Relaxed structures: Ti5HfCN5

A uniaxial stress strained Ti5HfCN5 along [100]. Positive strain is tensile. Indices refer to the conventional cell of the ordered crystal (Cm). The atoms and the rest of the lattice relaxed, so that the only stress is the imposed one.

Ti5HfCN5 (Cm), -1% uniaxial strain along [100], relaxed in PBE (Quantum ESPRESSO):
{"group": "Cm", "cell": {"a": 13.238, "b": 3.057, "c": 6.107, "beta": 103.0}, "sites": [["C", "2a", 0.3368, 0.5, 0.9184], ["Hf", "2a", 0.1665, 0.5, 0.8331], ["N", "2a", 0.0015, 0.5, 0.2515], ["N", "2a", 0.1648, 0, 0.5735], ["N", "2a", 0.1666, 0, 0.0924], ["N", "2a", 0.3328, 0.5, 0.4167], ["N", "2a", 0.497, 0, 0.747], ["Ti", "2a", 0.1688, 0.5, 0.3347], ["Ti", "2a", 0.337, 0, 0.1671], ["Ti", "2a", 0.3371, 0, 0.6704], ["Ti", "2a", 0.4947, 0.5, 0.4904], ["Ti", "2a", 0.4964, 0.5, 0.0049]]}

Ti5HfCN5 (Cm), -0.5% uniaxial strain along [100], relaxed in PBE (Quantum ESPRESSO):
{"group": "Cm", "cell": {"a": 13.305, "b": 3.054, "c": 6.104, "beta": 103.12}, "sites": [["C", "2a", 0.3367, 0.5, 0.9183], ["Hf", "2a", 0.1665, 0.5, 0.8331], ["N", "2a", 0.0016, 0.5, 0.2515], ["N", "2a", 0.1648, 0, 0.5733], ["N", "2a", 0.1665, 0, 0.0924], ["N", "2a", 0.3328, 0.5, 0.4167], ["N", "2a", 0.4972, 0, 0.7472], ["Ti", "2a", 0.169, 0.5, 0.3347], ["Ti", "2a", 0.3371, 0, 0.1673], ["Ti", "2a", 0.3373, 0, 0.6704], ["Ti", "2a", 0.4944, 0.5, 0.4904], ["Ti", "2a", 0.4961, 0.5, 0.0047]]}

Ti5HfCN5 (Cm), +0.5% uniaxial strain along [100], relaxed in PBE (Quantum ESPRESSO):
{"group": "Cm", "cell": {"a": 13.438, "b": 3.049, "c": 6.098, "beta": 103.35}, "sites": [["C", "2a", 0.1635, 0, 0.0818], ["Hf", "2a", 0.3333, 0, 0.1669], ["N", "2a", 0.0025, 0.5, 0.2524], ["N", "2a", 0.1673, 0, 0.5833], ["N", "2a", 0.3336, 0.5, 0.9076], ["N", "2a", 0.3353, 0.5, 0.4269], ["N", "2a", 0.4985, 0, 0.7485], ["Ti", "2a", 0.0044, 0, 0.9958], ["Ti", "2a", 0.0061, 0, 0.5097], ["Ti", "2a", 0.1624, 0.5, 0.3295], ["Ti", "2a", 0.1626, 0.5, 0.8324], ["Ti", "2a", 0.3306, 0, 0.665]]}

Ti5HfCN5 (Cm), +1% uniaxial strain along [100], relaxed in PBE (Quantum ESPRESSO):
{"group": "Cm", "cell": {"a": 13.505, "b": 3.047, "c": 6.095, "beta": 103.46}, "sites": [["C", "2a", 0.1636, 0, 0.0819], ["Hf", "2a", 0.3332, 0, 0.1669], ["N", "2a", 0.0024, 0.5, 0.2522], ["N", "2a", 0.1672, 0, 0.5833], ["N", "2a", 0.3336, 0.5, 0.9076], ["N", "2a", 0.3353, 0.5, 0.427], ["N", "2a", 0.4985, 0, 0.7485], ["Ti", "2a", 0.0047, 0, 0.996], ["Ti", "2a", 0.0064, 0, 0.5097], ["Ti", "2a", 0.1622, 0.5, 0.3295], ["Ti", "2a", 0.1625, 0.5, 0.8323], ["Ti", "2a", 0.3304, 0, 0.6649]]}

Ti5HfCN5 (Cm), +1% uniaxial strain along [100], other dimensions held, relaxed in PBE (Quantum ESPRESSO):
{"group": "Cm", "cell": {"a": 13.505, "b": 3.052, "c": 6.104, "beta": 103.37}, "sites": [["C", "2a", 0.1636, 0, 0.0818], ["Hf", "2a", 0.3332, 0, 0.167], ["N", "2a", 0.0024, 0.5, 0.2523], ["N", "2a", 0.1672, 0, 0.5833], ["N", "2a", 0.3336, 0.5, 0.9077], ["N", "2a", 0.3353, 0.5, 0.4269], ["N", "2a", 0.4985, 0, 0.7486], ["Ti", "2a", 0.0047, 0, 0.9959], ["Ti", "2a", 0.0064, 0, 0.5098], ["Ti", "2a", 0.1621, 0.5, 0.3294], ["Ti", "2a", 0.1625, 0.5, 0.8324], ["Ti", "2a", 0.3303, 0, 0.6649]]}
